K2HgSnBr6 (P4/mmm)

This crystal was built from K2PbSnCl6 (P4/mmm; itself made from CsPbI3 by substitution) by replacing Pb by Hg, then replacing Cl by Br.

The geometry is from PBE (VASP, 450 eV cutoff) under symmetry constraints. Values from the machine-learned potential MACE-MPA-0 follow a separate relaxation.

Computing times, on virtual CPUs of a shared server
Method | k-points | One run
PBE (VASP) | 6×6×3 | 4.5 min on 1 CPU
MACE-MPA-0 | n/a | under 1 s on 1 CPU
One run is the wall time to compute the 10-atom cell from scratch, at fixed geometry with those k-points, plus any analysis of its bands, orbitals and charges, which differs between methods.

A machine-learned potential finds that this structure, once disturbed, distorts and gains at least 51 meV per atom. The density of states is a broadened average over interpolated bands, and can be 20% or more from the value at the Fermi level itself. The formation energy's elemental references include the Br2 molecule.

Property | PBE | MACE-MPA-0
Formation energy (eV/atom) | −1.113 | −1.184
Volume per atom (Å³) | 37.56 | 37.51
Density of states at E_F (states/eV per atom) | 0.10 | n/a

It has no band gap in PBE.

At 0 K, MACE-MPA-0 finds it unstable, with imaginary vibration at the zone centre (down to 44i cm⁻¹).

The crystal is tetragonal (P4/mmm). Its primitive cell in extended XYZ format, in Å:
10
Lattice="5.7096 0 0 0 5.7096 0 0 0 11.5203" pbc="T T T"
Br 0 2.855 0
Br 2.855 0 0
Br 0 0 2.874
Br 0 2.855 5.76
Br 2.855 0 5.76
Br 0 0 8.647
K 2.855 2.855 3.305
K 2.855 2.855 8.215
Sn 0 0 0
Hg 0 0 5.76